Relaxed structures: Ti3TeSe5

In Ti3TeSe5, every Ti atom was replaced by Si, Zr or Hf. Each began in the structure of Ti3TeSe5, and the atoms and the lattice relaxed within its symmetry.

Ti3TeSe5 (P31m), relaxed in rev-vdW-DF2 (CP2K):
{"group": "P31m", "cell": {"a": 6.207, "c": 6.229}, "sites": [["Se", "2b", "1/3", "2/3", 0.7559], ["Se", "3c", 0, 0.3302, 0.2493], ["Te", "1a", 0, 0, 0.7179], ["Ti", "3c", 0, 0.66, 0.0075]]}

Zr3TeSe5 (P31m), relaxed in r2SCAN+D3(BJ) (our DFT code):
{"group": "P31m", "cell": {"a": 6.616, "c": 6.333}, "sites": [["Se", "2b", "1/3", "2/3", 0.7584], ["Se", "3c", 0, 0.3301, 0.2492], ["Te", "1a", 0, 0, 0.716], ["Zr", "3c", 0, 0.6616, 0.0066]]}

Zr3TeSe5 (P31m), relaxed in rVV10 (our DFT code):
{"group": "P31m", "cell": {"a": 6.677, "c": 6.334}, "sites": [["Se", "2b", "1/3", "2/3", 0.7529], ["Se", "3c", 0, 0.3303, 0.2541], ["Te", "1a", 0, 0, 0.7116], ["Zr", "3c", 0, 0.6614, 0.0067]]}

Zr3TeSe5 (P31m), relaxed in HSE06+D3(BJ) (our DFT code):
{"group": "P31m", "cell": {"a": 6.494, "c": 6.076}, "sites": [["Se", "2b", "1/3", "2/3", 0.745], ["Se", "3c", 0, 0.3309, 0.2619], ["Te", "1a", 0, 0, 0.7051], ["Zr", "3c", 0, 0.6618, 0.0064]]}

Hf3TeSe5 (P31m), relaxed in rVV10 (our DFT code):
{"group": "P31m", "cell": {"a": 6.635, "c": 6.363}, "sites": [["Hf", "3c", 0, 0.6616, 0.0063], ["Se", "2b", "1/3", "2/3", 0.7564], ["Se", "3c", 0, 0.3307, 0.2512], ["Te", "1a", 0, 0, 0.7149]]}

Hf3TeSe5 (P31m), relaxed in HSE06+D3(BJ) (our DFT code):
{"group": "P31m", "cell": {"a": 6.472, "c": 6.12}, "sites": [["Hf", "3c", 0, 0.6619, 0.006], ["Se", "2b", "1/3", "2/3", 0.7488], ["Se", "3c", 0, 0.3312, 0.2586], ["Te", "1a", 0, 0, 0.7085]]}

Hf3TeSe5 (P31m), relaxed in rev-vdW-DF2 (CP2K):
{"group": "P31m", "cell": {"a": 6.558, "c": 6.389}, "sites": [["Hf", "3c", 0, 0.6622, 0.006], ["Se", "2b", "1/3", "2/3", 0.7582], ["Se", "3c", 0, 0.3311, 0.2495], ["Te", "1a", 0, 0, 0.7169]]}

Zr3TeSe5 (P31m), held on the lattice of Ti3TeSe5, relaxed in rVV10 (our DFT code):
{"group": "P31m", "cell": {"a": 6.272, "c": 6.212}, "sites": [["Se", "2b", "1/3", "2/3", 0.7324], ["Se", "3c", 0, 0.333, 0.274], ["Te", "1a", 0, 0, 0.6947], ["Zr", "3c", 0, 0.6631, 0.0062]]}

Zr3TeSe5 (P31m), held on the lattice of Ti3TeSe5, relaxed in HSE06+D3(BJ) (our DFT code):
{"group": "P31m", "cell": {"a": 6.067, "c": 5.951}, "sites": [["Se", "2b", "1/3", "2/3", 0.7233], ["Se", "3c", 0, 0.3332, 0.283], ["Te", "1a", 0, 0, 0.6871], ["Zr", "3c", 0, 0.6634, 0.0057]]}
